Computed properties of Y2ZnZrO6 (P21/c)

Y2ZnZrO6 was built from Y2CdZrO6 (P21/c; itself made from LaScO3 by substitution) by replacing Cd by Zn.

How was it computed?
PBE: plane-wave DFT (Quantum ESPRESSO), gave the structure
HSE06@PBE: hybrid DFT (GPAW), at the PBE geometry
MACE-MPA-0+D3(BJ): machine-learned potential, relaxed for itself

Computing times, on virtual CPUs of a shared server
Method | k-points | One run
PBE (Quantum ESPRESSO) | 2×4×4 | 2 min on 8 CPUs
HSE06@PBE (GPAW) | 1×2×2 | not given
MACE-MPA-0+D3(BJ) | n/a | 1.2 s on 1 CPU
One run is the wall time to compute the 20-atom cell from scratch, at fixed geometry with those k-points, plus any analysis of its bands, orbitals and charges, which differs between methods.

Where are the atoms?
The crystal is monoclinic (P21/c). Its primitive cell in POSCAR format:
Y2ZnZrO6
1.0
8.1468 0 0.1784
0 -5.3816 0
-0.0121 0 -5.7538
O Y Zr Zn
12 4 2 2
Direct
0.2681 0.8545 0.5619
0.7319 0.3545 0.9381
0.2681 0.6455 0.0619
0.7319 0.1455 0.4381
0.9521 0.6895 0.3161
0.0479 0.1895 0.1839
0.5919 0.7986 0.7957
0.4081 0.2986 0.7043
0.0479 0.3105 0.6839
0.9521 0.8105 0.8161
0.4081 0.2014 0.2043
0.5919 0.7014 0.2957
0.2142 0.0234 0.9258
0.7858 0.5234 0.5742
0.2142 0.4766 0.4258
0.7858 0.9766 0.0742
0.5 0.5 0
0.5 0 0.5
0 0 0.5
0 0.5 0

What is known of its stability?
At 0 K, MACE-MPA-0+D3(BJ) finds no imaginary vibration in a supercell of 80 atoms.

What does the calculation predict?
Property | PBE | HSE06@PBE | MACE-MPA-0+D3(BJ)
Band gap (eV) | 2.84 | 5.00 | n/a
Formation energy (eV/atom) | −3.053 | n/a | −3.249
Volume per atom (Å³) | 12.61 | n/a | 12.52
Bulk modulus (GPa) | n/a | n/a | 164

In PBE the gap is direct; the valence edge is mainly O p and Zn d; the conduction edge is mainly Zr d.